Relaxed structures: Ca3MgO

In Ca3MgO, every Ca atom was replaced by Li, Zn, Cd or Pb. Each began in the structure of Ca3MgO, and the atoms and the lattice relaxed within its symmetry.

Ca3MgO (Pm-3m), relaxed in LDA (Quantum ESPRESSO):
{"group": "Pm-3m", "cell": {"a": 4.838}, "sites": [["Ca", "3c", 0, 0.5, 0.5], ["Mg", "1a", 0, 0, 0], ["O", "1b", 0.5, 0.5, 0.5]]}

Ca3MgO (Pm-3m), relaxed in OFR2 (VASP):
{"group": "Pm-3m", "cell": {"a": 4.924}, "sites": [["Ca", "3c", 0, 0.5, 0.5], ["Mg", "1a", 0, 0, 0], ["O", "1b", 0.5, 0.5, 0.5]]}

Ca3MgO (Pm-3m), relaxed in r2SCAN+rVV10 (our DFT code):
{"group": "Pm-3m", "cell": {"a": 4.943}, "sites": [["Ca", "3c", 0, 0.5, 0.5], ["Mg", "1a", 0, 0, 0], ["O", "1b", 0.5, 0.5, 0.5]]}

Ca3MgO (Pm-3m), relaxed in HSE06 (our DFT code):
{"group": "Pm-3m", "cell": {"a": 4.976}, "sites": [["Ca", "3c", 0, 0.5, 0.5], ["Mg", "1a", 0, 0, 0], ["O", "1b", 0.5, 0.5, 0.5]]}

Ca3MgO (Pm-3m), relaxed in HSEsol+SOC (our DFT code):
{"group": "Pm-3m", "cell": {"a": 4.929}, "sites": [["Ca", "3c", 0, 0.5, 0.5], ["Mg", "1a", 0, 0, 0], ["O", "1b", 0.5, 0.5, 0.5]]}

Li3MgO (Pm-3m), relaxed in PBEsol (VASP):
{"group": "Pm-3m", "cell": {"a": 4.08}, "sites": [["Li", "3c", 0, 0.5, 0.5], ["Mg", "1a", 0, 0, 0], ["O", "1b", 0.5, 0.5, 0.5]]}

Li3MgO (Pm-3m), relaxed in OFR2 (VASP):
{"group": "Pm-3m", "cell": {"a": 4.076}, "sites": [["Li", "3c", 0, 0.5, 0.5], ["Mg", "1a", 0, 0, 0], ["O", "1b", 0.5, 0.5, 0.5]]}

Li3MgO (Pm-3m), relaxed in r2SCAN+rVV10 (our DFT code):
{"group": "Pm-3m", "cell": {"a": 4.094}, "sites": [["Li", "3c", 0, 0.5, 0.5], ["Mg", "1a", 0, 0, 0], ["O", "1b", 0.5, 0.5, 0.5]]}

Li3MgO (Pm-3m), relaxed in HSE06 (our DFT code):
{"group": "Pm-3m", "cell": {"a": 4.097}, "sites": [["Li", "3c", 0, 0.5, 0.5], ["Mg", "1a", 0, 0, 0], ["O", "1b", 0.5, 0.5, 0.5]]}

Li3MgO (Pm-3m), relaxed in HSEsol+SOC (our DFT code):
{"group": "Pm-3m", "cell": {"a": 4.07}, "sites": [["Li", "3c", 0, 0.5, 0.5], ["Mg", "1a", 0, 0, 0], ["O", "1b", 0.5, 0.5, 0.5]]}

Zn3MgO (Pm-3m), unstable to distortion according to a learned potential, relaxed in PBEsol (VASP):
{"group": "Pm-3m", "cell": {"a": 4.24}, "sites": [["Mg", "1a", 0, 0, 0], ["O", "1b", 0.5, 0.5, 0.5], ["Zn", "3c", 0, 0.5, 0.5]]}

Zn3MgO (Pm-3m), unstable to distortion according to a learned potential, relaxed in OFR2 (VASP):
{"group": "Pm-3m", "cell": {"a": 4.229}, "sites": [["Mg", "1a", 0, 0, 0], ["O", "1b", 0.5, 0.5, 0.5], ["Zn", "3c", 0, 0.5, 0.5]]}

Zn3MgO (Pm-3m), unstable to distortion according to a learned potential, relaxed in r2SCAN+rVV10 (our DFT code):
{"group": "Pm-3m", "cell": {"a": 4.228}, "sites": [["Mg", "1a", 0, 0, 0], ["O", "1b", 0.5, 0.5, 0.5], ["Zn", "3c", 0, 0.5, 0.5]]}

Zn3MgO (Pm-3m), unstable to distortion according to a learned potential, relaxed in HSE06 (our DFT code):
{"group": "Pm-3m", "cell": {"a": 4.277}, "sites": [["Mg", "1a", 0, 0, 0], ["O", "1b", 0.5, 0.5, 0.5], ["Zn", "3c", 0, 0.5, 0.5]]}

Zn3MgO (Pm-3m), unstable to distortion according to a learned potential, relaxed in HSEsol+SOC (our DFT code):
{"group": "Pm-3m", "cell": {"a": 4.226}, "sites": [["Mg", "1a", 0, 0, 0], ["O", "1b", 0.5, 0.5, 0.5], ["Zn", "3c", 0, 0.5, 0.5]]}

Cd3MgO (Pm-3m), unstable to distortion according to a learned potential, relaxed in r2SCAN (our DFT code):
{"group": "Pm-3m", "cell": {"a": 4.642}, "sites": [["Cd", "3c", 0, 0.5, 0.5], ["Mg", "1a", 0, 0, 0], ["O", "1b", 0.5, 0.5, 0.5]]}

Cd3MgO (Pm-3m), unstable to distortion according to a learned potential, relaxed in PBEsol (VASP):
{"group": "Pm-3m", "cell": {"a": 4.626}, "sites": [["Cd", "3c", 0, 0.5, 0.5], ["Mg", "1a", 0, 0, 0], ["O", "1b", 0.5, 0.5, 0.5]]}

Cd3MgO (Pm-3m), unstable to distortion according to a learned potential, relaxed in OFR2 (VASP):
{"group": "Pm-3m", "cell": {"a": 4.629}, "sites": [["Cd", "3c", 0, 0.5, 0.5], ["Mg", "1a", 0, 0, 0], ["O", "1b", 0.5, 0.5, 0.5]]}

Cd3MgO (Pm-3m), unstable to distortion according to a learned potential, relaxed in r2SCAN+rVV10 (our DFT code):
{"group": "Pm-3m", "cell": {"a": 4.62}, "sites": [["Cd", "3c", 0, 0.5, 0.5], ["Mg", "1a", 0, 0, 0], ["O", "1b", 0.5, 0.5, 0.5]]}

Cd3MgO (Pm-3m), unstable to distortion according to a learned potential, relaxed in HSE06 (our DFT code):
{"group": "Pm-3m", "cell": {"a": 4.663}, "sites": [["Cd", "3c", 0, 0.5, 0.5], ["Mg", "1a", 0, 0, 0], ["O", "1b", 0.5, 0.5, 0.5]]}

Cd3MgO (Pm-3m), unstable to distortion according to a learned potential, relaxed in HSEsol+SOC (our DFT code):
{"group": "Pm-3m", "cell": {"a": 4.604}, "sites": [["Cd", "3c", 0, 0.5, 0.5], ["Mg", "1a", 0, 0, 0], ["O", "1b", 0.5, 0.5, 0.5]]}

Pb3MgO (Pm-3m), unstable to distortion according to a learned potential, relaxed in PBEsol (VASP):
{"group": "Pm-3m", "cell": {"a": 4.964}, "sites": [["Mg", "1a", 0, 0, 0], ["O", "1b", 0.5, 0.5, 0.5], ["Pb", "3c", 0, 0.5, 0.5]]}

Pb3MgO (Pm-3m), unstable to distortion according to a learned potential, relaxed in LDA (Quantum ESPRESSO):
{"group": "Pm-3m", "cell": {"a": 4.909}, "sites": [["Mg", "1a", 0, 0, 0], ["O", "1b", 0.5, 0.5, 0.5], ["Pb", "3c", 0, 0.5, 0.5]]}

Pb3MgO (Pm-3m), unstable to distortion according to a learned potential, relaxed in OFR2 (VASP):
{"group": "Pm-3m", "cell": {"a": 4.966}, "sites": [["Mg", "1a", 0, 0, 0], ["O", "1b", 0.5, 0.5, 0.5], ["Pb", "3c", 0, 0.5, 0.5]]}

Pb3MgO (Pm-3m), unstable to distortion according to a learned potential, relaxed in r2SCAN+rVV10 (our DFT code):
{"group": "Pm-3m", "cell": {"a": 4.977}, "sites": [["Mg", "1a", 0, 0, 0], ["O", "1b", 0.5, 0.5, 0.5], ["Pb", "3c", 0, 0.5, 0.5]]}

Pb3MgO (Pm-3m), unstable to distortion according to a learned potential, relaxed in HSE06 (our DFT code):
{"group": "Pm-3m", "cell": {"a": 4.997}, "sites": [["Mg", "1a", 0, 0, 0], ["O", "1b", 0.5, 0.5, 0.5], ["Pb", "3c", 0, 0.5, 0.5]]}

Pb3MgO (Pm-3m), unstable to distortion according to a learned potential, relaxed in HSEsol+SOC (our DFT code):
{"group": "Pm-3m", "cell": {"a": 4.934}, "sites": [["Mg", "1a", 0, 0, 0], ["O", "1b", 0.5, 0.5, 0.5], ["Pb", "3c", 0, 0.5, 0.5]]}
